Relaxed structures: RbAlIn2I6

In RbAlIn2I6, every Al atom was replaced by Gd, Lu or Bi. Each began in the structure of RbAlIn2I6, and the atoms and the lattice relaxed within its symmetry.

RbAlIn2I6 (R3), relaxed in PBEsol:
{"group": "R3", "cell": {"a": 8.334, "c": 21.238}, "sites": [["Al", "3a", 0, 0, 0.5121], ["I", "9b", 0.0669, 0.3889, 0.1056], ["I", "9b", 0.0699, 0.6758, 0.2567], ["In", "3a", 0, 0, 0.1893], ["In", "3a", 0, 0, 0.708], ["Rb", "3a", 0, 0, 0.002]]}

RbAlIn2I6 (R3), relaxed in HSE06:
{"group": "R3", "cell": {"a": 8.542, "c": 21.687}, "sites": [["Al", "3a", 0, 0, 0.4897], ["I", "9b", 0.0255, 0.2797, 0.5603], ["I", "9b", 0.0756, 0.6748, 0.0789], ["In", "3a", 0, 0, 0.2924], ["In", "3a", 0, 0, 0.8035], ["Rb", "3a", 0, 0, 0.9983]]}

RbAlIn2I6 (R3), relaxed in HISS:
{"group": "R3", "cell": {"a": 8.512, "c": 21.48}, "sites": [["Al", "3a", 0, 0, 0.5101], ["I", "9b", 0.0089, 0.7427, 0.588], ["I", "9b", 0.0799, 0.3869, 0.1057], ["In", "3a", 0, 0, 0.1968], ["In", "3a", 0, 0, 0.7087], ["Rb", "3a", 0, 0, 0.0017]]}

RbGdIn2I6 (R3), spin-polarized, relaxed in r2SCAN:
{"group": "R3", "cell": {"a": 8.67, "c": 22.404}, "sites": [["Gd", "3a", 0, 0, 0.5096], ["I", "9b", 0.0544, 0.3573, 0.1021], ["I", "9b", 0.0638, 0.6848, 0.2626], ["In", "3a", 0, 0, 0.192], ["In", "3a", 0, 0, 0.7051], ["Rb", "3a", 0, 0, 0.9976]]}

RbGdIn2I6 (R3), spin-polarized, relaxed in HSE06:
{"group": "R3", "cell": {"a": 8.709, "c": 22.797}, "sites": [["Gd", "3a", 0, 0, 0.4909], ["I", "9b", 0.0124, 0.73, 0.4055], ["I", "9b", 0.0235, 0.3876, 0.2295], ["In", "3a", 0, 0, 0.2972], ["In", "3a", 0, 0, 0.8067], ["Rb", "3a", 0, 0, 0.0018]]}

RbLuIn2I6 (R3), relaxed in r2SCAN:
{"group": "R3", "cell": {"a": 8.617, "c": 22.196}, "sites": [["I", "9b", 0.0609, 0.3658, 0.103], ["I", "9b", 0.0617, 0.6751, 0.2602], ["In", "3a", 0, 0, 0.1929], ["In", "3a", 0, 0, 0.7055], ["Lu", "3a", 0, 0, 0.5101], ["Rb", "3a", 0, 0, 0.0004]]}

RbLuIn2I6 (R3), relaxed in HSE06:
{"group": "R3", "cell": {"a": 8.658, "c": 22.583}, "sites": [["I", "9b", 0.0606, 0.3651, 0.1046], ["I", "9b", 0.0623, 0.6724, 0.2592], ["In", "3a", 0, 0, 0.1937], ["In", "3a", 0, 0, 0.7034], ["Lu", "3a", 0, 0, 0.5099], ["Rb", "3a", 0, 0, 0.0001]]}

RbBiIn2I6 (R3), relaxed in PBEsol:
{"group": "R3", "cell": {"a": 8.385, "c": 22.759}, "sites": [["Bi", "3a", 0, 0, 0.5129], ["I", "9b", 0.0026, 0.3019, 0.4366], ["I", "9b", 0.0675, 0.7109, 0.2646], ["In", "3a", 0, 0, 0.1827], ["In", "3a", 0, 0, 0.6999], ["Rb", "3a", 0, 0, 0.9992]]}

RbBiIn2I6 (R3), relaxed in r2SCAN:
{"group": "R3", "cell": {"a": 8.6, "c": 22.949}, "sites": [["Bi", "3a", 0, 0, 0.4889], ["I", "9b", 0.0089, 0.3015, 0.5638], ["I", "9b", 0.0228, 0.7256, 0.4041], ["In", "3a", 0, 0, 0.2994], ["In", "3a", 0, 0, 0.8116], ["Rb", "3a", 0, 0, 0.998]]}

RbBiIn2I6 (R3), relaxed in HISS:
{"group": "R3", "cell": {"a": 8.66, "c": 22.814}, "sites": [["Bi", "3a", 0, 0, 0.4898], ["I", "9b", 0.0155, 0.7282, 0.4048], ["I", "9b", 0.0188, 0.3044, 0.5635], ["In", "3a", 0, 0, 0.2974], ["In", "3a", 0, 0, 0.8088], ["Rb", "3a", 0, 0, 0.0007]]}
